Relaxed structures: ScAs

Hydrostatic pressure was applied to ScAs. The atoms and the lattice relaxed at each pressure.

ScAs (Fm-3m), relaxed in LDA (Quantum ESPRESSO):
{"group": "Fm-3m", "cell": {"a": 5.357}, "sites": [["As", "4b", 0, 0, 0.5], ["Sc", "4a", 0, 0, 0]]}

ScAs (Fm-3m), at 5 GPa, relaxed in PBEsol (VASP):
{"group": "Fm-3m", "cell": {"a": 5.329}, "sites": [["As", "4b", 0, 0, 0.5], ["Sc", "4a", 0, 0, 0]]}

ScAs (Fm-3m), at 5 GPa, relaxed in r2SCAN (VASP):
{"group": "Fm-3m", "cell": {"a": 5.391}, "sites": [["As", "4b", 0, 0, 0.5], ["Sc", "4a", 0, 0, 0]]}

ScAs (Fm-3m), at 5 GPa, relaxed in PBE (CP2K):
{"group": "Fm-3m", "cell": {"a": 5.393}, "sites": [["As", "4b", 0, 0, 0.5], ["Sc", "4a", 0, 0, 0]]}

ScAs (Fm-3m), at 10 GPa, relaxed in PBEsol (VASP):
{"group": "Fm-3m", "cell": {"a": 5.256}, "sites": [["As", "4b", 0, 0, 0.5], ["Sc", "4a", 0, 0, 0]]}

ScAs (Fm-3m), at 10 GPa, relaxed in r2SCAN (VASP):
{"group": "Fm-3m", "cell": {"a": 5.317}, "sites": [["As", "4b", 0, 0, 0.5], ["Sc", "4a", 0, 0, 0]]}

ScAs (Fm-3m), at 10 GPa, relaxed in PBE (CP2K):
{"group": "Fm-3m", "cell": {"a": 5.314}, "sites": [["As", "4b", 0, 0, 0.5], ["Sc", "4a", 0, 0, 0]]}

ScAs (Fm-3m), at 15 GPa, relaxed in PBEsol (VASP):
{"group": "Fm-3m", "cell": {"a": 5.193}, "sites": [["As", "4b", 0, 0, 0.5], ["Sc", "4a", 0, 0, 0]]}

ScAs (Fm-3m), at 15 GPa, relaxed in LDA (Quantum ESPRESSO):
{"group": "Fm-3m", "cell": {"a": 5.149}, "sites": [["As", "4b", 0, 0, 0.5], ["Sc", "4a", 0, 0, 0]]}

ScAs (Fm-3m), at 15 GPa, relaxed in r2SCAN (VASP):
{"group": "Fm-3m", "cell": {"a": 5.253}, "sites": [["As", "4b", 0, 0, 0.5], ["Sc", "4a", 0, 0, 0]]}

ScAs (Fm-3m), at 15 GPa, relaxed in PBE (CP2K):
{"group": "Fm-3m", "cell": {"a": 5.247}, "sites": [["As", "4b", 0, 0, 0.5], ["Sc", "4a", 0, 0, 0]]}
